Relaxed structures: CaMg6La

One point defect at a time was put into CaMg6La: Ca vacancy; Mg-on-La antisite. The perfect cell has 48 atoms. Its lattice was held, and the atoms relaxed.

CaMg6La (P-6m2), relaxed in r2SCAN:
{"group": "P-6m2", "cell": {"a": 6.935, "c": 5.257}, "sites": [["Ca", "1a", 0, 0, 0], ["La", "1f", "2/3", "1/3", 0.5], ["Mg", "3j", 0.0171, 0.5085, 0], ["Mg", "3k", 0.1778, 0.3557, 0.5]]}

A neutral Ca vacancy in CaMg6La (P-6m2), 48-atom cell, relaxed in r2SCAN:
{"group": "R32", "cell": {"a": 12.012, "c": 31.542}, "sites": [["Ca", "3a", 0, 0, 0], ["Ca", "6c", 0, 0, 0.1818], ["Ca", "6c", 0, 0, 0.3204], ["La", "18f", 0.0049, 0.6808, 0.7491], ["Mg", "9d", 0, 0.4918, 0], ["Mg", "9e", 0, 0.4853, 0.5], ["Mg", "18f", 0.0035, 0.2311, 0.2502], ["Mg", "18f", 0.0037, 0.4907, 0.6704], ["Mg", "18f", 0.006, 0.1539, 0.5822], ["Mg", "18f", 0.0102, 0.1624, 0.0874], ["Mg", "18f", 0.0156, 0.5053, 0.1682]]}

A neutral Ca vacancy in CaMg6La (P-6m2), 48-atom cell, relaxed in PBEsol:
{"group": "R32", "cell": {"a": 11.838, "c": 31.508}, "sites": [["Ca", "3b", 0, 0, 0.5], ["Ca", "6c", 0, 0, 0.1765], ["Ca", "6c", 0, 0, 0.3223], ["La", "18f", 0.0042, 0.6771, 0.2492], ["Mg", "9d", 0, 0.4901, 0], ["Mg", "9e", 0, 0.4947, 0.5], ["Mg", "18f", 0.0029, 0.4935, 0.1692], ["Mg", "18f", 0.0032, 0.2151, 0.75], ["Mg", "18f", 0.0047, 0.1574, 0.082], ["Mg", "18f", 0.0082, 0.1659, 0.5864], ["Mg", "18f", 0.0133, 0.5059, 0.6677]]}

A neutral Mg-on-La antisite in CaMg6La (P-6m2), 48-atom cell, relaxed in r2SCAN:
{"group": "R32", "cell": {"a": 12.012, "c": 31.542}, "sites": [["Ca", "18f", 0.0061, 0.325, 0.7488], ["La", "3a", 0, 0, 0], ["La", "6c", 0, 0, 0.1802], ["La", "6c", 0, 0, 0.3193], ["Mg", "3b", 0, 0, 0.5], ["Mg", "9d", 0, 0.507, 0], ["Mg", "9e", 0, 0.5147, 0.5], ["Mg", "18f", 0.0012, 0.5141, 0.6703], ["Mg", "18f", 0.0048, 0.7806, 0.2504], ["Mg", "18f", 0.006, 0.8524, 0.5845], ["Mg", "18f", 0.0127, 0.846, 0.0878], ["Mg", "18f", 0.0151, 0.5137, 0.1676]]}

A neutral Mg-on-La antisite in CaMg6La (P-6m2), 48-atom cell, relaxed in PBEsol:
{"group": "R32", "cell": {"a": 11.838, "c": 31.508}, "sites": [["Ca", "18f", 0.0008, 0.3385, 0.9156], ["La", "3b", 0, 0, 0.5], ["La", "6c", 0, 0, 0.1705], ["La", "6c", 0, 0, 0.3317], ["Mg", "3a", 0, 0, 0], ["Mg", "9d", 0, 0.5112, 0], ["Mg", "9e", 0, 0.5068, 0.5], ["Mg", "18f", 0.0009, 0.8397, 0.0824], ["Mg", "18f", 0.0011, 0.511, 0.8322], ["Mg", "18f", 0.0052, 0.82, 0.7498], ["Mg", "18f", 0.0058, 0.8288, 0.5839], ["Mg", "18f", 0.0074, 0.5092, 0.6668]]}
